Trigonal Pd2Mn3O8 from first principles

The starting structure is that of Mg3V2O8 (R-3m), with Mg replaced by Mn, and V replaced by Pd.

Method
VASP relaxed the atoms and the lattice in PBE+U, with PBE PAW potentials (O, Mn_pv, Pd), a 520 eV cutoff, Gaussian smearing of 0.05 eV, U = 3.9 eV on Mn d and 4×4×4 k-points along the computed cell's own vectors. r2SCAN was run once at that geometry, with no U, from the same starting spins. The spins are collinear and spin–orbit coupling is left out, so no moment has an orbital part. An atom's moment is the part within a sphere round it, so the atoms' moments needn't add up to the cell's. In a test, such moments on V to Ni lay typically 0.2 to 0.4 μB from measured ordered moments. In a test, a search of spin orders like the one below ended with antiparallel spins for three in four known antiferromagnets, and with parallel ones for seven in eight ferromagnets.

Computing times, on virtual CPUs of a shared server
Method | k-points | Work | Runs | Total CPU time
PBE+U (VASP) | 4×4×4 | 1 cell of 26 atoms, relaxed | 10 | 7 h
r2SCAN (VASP) | 4×4×4 | 1 cell of 26 atoms, fixed geometry | 1 | 2.3 h
A total includes any relaxation, mostly from another method's geometry, and further runs for band edges, spin states, other properties or references, whose cells and meshes can differ.

A machine-learned potential finds that the relaxed structure, once disturbed, distorts and gains about 136 meV per atom or more. The PBE+U formation energy is against the pure elements, each relaxed by the same method but with no U on Mn. It includes the fitted corrections of Wang et al. (2021) that the Materials Project uses: −0.687 eV for each O and −1.668 eV for each Mn. In a test on known compounds, such values lay typically 0.05 eV per atom from measured enthalpies, and over 0.18 in one case of ten. It doesn't show whether the crystal is stable against other compounds.

Structure
The crystal is trigonal (R-3m). Its 26-atom cell in POSCAR format:
Pd2Mn3O8
1.0
-2.9439 -5.099 0
-2.9439 5.099 0
0 -3.3993 -10.531
O Mn Pd
16 6 4
Direct
0.3511 0.1037 0.4016
0.3659 0.6341 0.9023
0.1489 0.8511 0.0984
0.6037 0.8511 0.0984
0.3511 0.6489 0.4016
0.8963 0.6489 0.4016
0.1489 0.3963 0.0984
0.1341 0.8659 0.5977
0.8511 0.6037 0.9016
0.8659 0.1341 0.4023
0.6489 0.3511 0.5984
0.1037 0.3511 0.5984
0.8511 0.1489 0.9016
0.3963 0.1489 0.9016
0.6489 0.8963 0.5984
0.6341 0.3659 0.0977
0 0 0.5
0.5 0 0.5
0 0.5 0.5
0.5 0.5 0
0 0.5 0
0.5 0 0
0.4391 0.5609 0.6826
0.0609 0.9391 0.8174
0.9391 0.0609 0.1826
0.5609 0.4391 0.3174

Spin moments in μB, in the same order of atoms:
PBE+U: −0.30 0.13 0.30 0.30 −0.30 −0.30 0.30 −0.13 0.30 −0.13 −0.30 −0.30 0.30 0.30 −0.30 0.13 3.32 3.32 3.32 −3.32 −3.32 −3.32 −1.07 1.07 1.07 −1.07
r2SCAN: 0.04 0.05 −0.04 −0.04 0.04 0.04 −0.04 −0.05 −0.04 −0.05 0.04 0.04 −0.04 −0.04 0.04 0.05 2.95 2.95 2.95 −2.95 −2.95 −2.95 0.25 −0.25 −0.25 0.25

Results
Net spin moment of the 26-atom cell: PBE+U gives 0.00 μB, r2SCAN gives 0.01 μB
Formation energy: PBE+U gives −1.278 eV/atom
Volume: PBE+U gives 12.16 Å³ per atom

In PBE+U the state given has antiparallel spins that cancel, and a gap at the computed k-points. Its spins started with sizes of 5 μB on Mn. The cell was doubled to hold this order. The crystal was first relaxed from a start with parallel spins, and two other patterns of signs were then tried at that geometry. The lower lay 16 meV per atom of Mn below the first state, so it was relaxed in its turn and is the one given. The first had antiparallel spins that don't cancel, with a net moment of 10.28 μB for this cell. An order that wasn't tried may lie lower. The relaxation kept the symmetry of the atoms and their starting spins. Any distortions of under 0.02 Å were then averaged out. r2SCAN reached another spin state than PBE+U did.